Relaxed structures from a DFT study of Ge (Fd-3m) with Bi on 0.781% of the Ge sites (3.4×10²⁰ cm⁻³); periodic array of neutral dopants, at the undoped r2SCAN lattice

They can include metastable forms, forms that only their symmetry keeps from distorting, and reference structures, such as a clean host or a free molecule. Many lattices were held, and may come from another functional.

A doped cell (1 Bi and 127 Ge atoms), relaxed in r2SCAN on the undoped crystal's lattice:
128
Lattice="0 11.353 11.353 11.353 0 11.353 11.353 11.353 0" pbc="T T T"
Ge 0.748 0.724 0.748
Ge 3.551 3.551 0.713
Ge 6.383 6.383 0.713
Ge 9.21 9.186 0.748
Ge 3.548 0.717 3.548
Ge 6.383 3.551 3.545
Ge 3.548 6.386 3.548
Ge 9.217 6.386 3.548
Ge 0.713 3.551 3.551
Ge 6.383 9.221 3.551
Ge 12.062 9.225 3.553
Ge 9.224 12.063 3.56
Ge 4.967 4.967 4.967
Ge 7.805 7.807 4.969
Ge 10.645 10.642 4.972
Ge 13.48 13.482 4.969
Ge 6.347 0.724 6.347
Ge 9.21 3.587 6.347
Ge 3.545 3.551 6.383
Ge 0.713 6.383 6.383
Ge 6.383 6.389 6.383
Ge 12.062 6.392 6.386
Ge 3.551 9.221 6.383
Ge 9.222 9.225 6.387
Ge 14.895 9.225 6.386
Ge 6.387 12.06 6.387
Ge 12.061 12.065 6.387
Ge 9.227 14.9 6.387
Ge 7.808 4.98 7.808
Ge 4.969 7.807 7.805
Ge 10.645 7.81 7.804
Ge 7.806 10.644 7.806
Ge 13.476 10.642 7.804
Ge 10.642 13.481 7.806
Ge 16.307 13.479 7.808
Ge 13.48 16.318 7.805
Bi 9.224 0.71 9.224
Ge 6.347 3.587 9.21
Ge 12.101 3.587 9.238
Ge 3.548 6.386 9.217
Ge 9.224 6.398 9.224
Ge 14.901 6.386 9.231
Ge 0.748 9.186 9.21
Ge 6.387 9.225 9.222
Ge 12.061 9.225 9.227
Ge 17.7 9.186 9.238
Ge 3.56 12.063 9.224
Ge 9.224 12.063 9.224
Ge 14.889 12.063 9.224
Ge 6.387 14.9 9.227
Ge 12.061 14.9 9.222
Ge 9.224 17.727 9.224
Ge 10.641 4.98 10.641
Ge 7.804 7.81 10.645
Ge 13.48 7.807 10.643
Ge 4.972 10.642 10.645
Ge 10.642 10.644 10.642
Ge 16.307 10.646 10.641
Ge 7.806 13.481 10.642
Ge 13.476 13.483 10.645
Ge 10.645 16.315 10.645
Ge 16.302 16.338 10.65
Ge 13.499 19.14 10.65
Ge 19.024 13.616 10.778
Ge 9.238 3.587 12.101
Ge 6.386 6.392 12.062
Ge 12.066 6.389 12.066
Ge 3.553 9.225 12.062
Ge 9.227 9.225 12.061
Ge 14.898 9.221 12.066
Ge 17.7 12.049 12.101
Ge 6.387 12.065 12.061
Ge 12.061 12.06 12.061
Ge 9.222 14.9 12.061
Ge 14.895 14.901 12.062
Ge 12.062 17.733 12.062
Ge 13.482 4.967 13.482
Ge 10.643 7.807 13.48
Ge 16.32 7.805 13.482
Ge 7.804 10.642 13.476
Ge 13.48 10.643 13.48
Ge 19.161 10.646 13.495
Ge 4.969 13.482 13.48
Ge 10.645 13.483 13.476
Ge 16.302 13.488 13.499
Ge 21.994 13.479 13.495
Ge 7.805 16.318 13.48
Ge 13.483 16.321 13.483
Ge 19.151 16.338 13.499
Ge 10.65 19.14 13.499
Ge 16.319 19.157 13.483
Ge 13.499 21.99 13.499
Ge 9.231 6.386 14.901
Ge 6.386 9.225 14.895
Ge 12.066 9.221 14.898
Ge 9.224 12.063 14.889
Ge 14.901 12.055 14.901
Ge 12.062 14.901 14.895
Ge 17.739 14.901 14.906
Ge 14.901 17.739 14.901
Ge 13.482 7.805 16.32
Ge 10.641 10.646 16.307
Ge 16.322 10.643 16.322
Ge 7.808 13.479 16.307
Ge 13.499 13.488 16.302
Ge 19.157 13.483 16.325
Ge 10.65 16.338 16.302
Ge 16.319 16.321 16.319
Ge 21.996 16.318 16.322
Ge 19.151 19.14 16.302
Ge 13.483 19.157 16.319
Ge 16.302 21.99 16.302
Ge 9.238 9.186 17.7
Ge 12.101 12.049 17.7
Ge 14.906 14.901 17.739
Ge 17.739 17.733 17.739
Ge 10.778 13.616 19.024
Ge 19.024 21.862 19.024
Ge 13.495 10.646 19.161
Ge 16.325 13.483 19.157
Ge 13.499 16.338 19.151
Ge 19.157 16.315 19.157
Ge 16.302 19.14 19.151
Ge 21.994 19.145 19.161
Ge 13.495 13.479 21.994
Ge 16.322 16.318 21.996
Ge 19.161 19.145 21.994
Ge 22.13 21.862 22.13
